Relaxed structures: BaSnO3

In BaSnO3, a fraction x of the Sn atoms was replaced by Zr. Every composition used one cell of 15 atoms with 3 of these sites, and the atoms and the lattice relaxed.

Ba3ZrSn2O9 (P-3m1), relaxed in PBEsol (GPAW):
{"group": "P-3m1", "cell": {"a": 5.855, "c": 7.172}, "sites": [["Ba", "1a", 0, 0, 0], ["Ba", "2d", "1/3", "2/3", 0.6699], ["O", "3e", 0, 0.5, 0], ["O", "6i", 0.1672, 0.3343, 0.3324], ["Sn", "2d", "1/3", "2/3", 0.1669], ["Zr", "1b", 0, 0, 0.5]]}

Ba3Zr2SnO9 (P-3m1), relaxed in PBEsol (GPAW):
{"group": "P-3m1", "cell": {"a": 5.881, "c": 7.202}, "sites": [["Ba", "1b", 0, 0, 0.5], ["Ba", "2d", "1/3", "2/3", 0.1662], ["O", "3f", 0, 0.5, 0.5], ["O", "6i", 0.1659, 0.3318, 0.8341], ["Sn", "1a", 0, 0, 0], ["Zr", "2d", "1/3", "2/3", 0.6685]]}
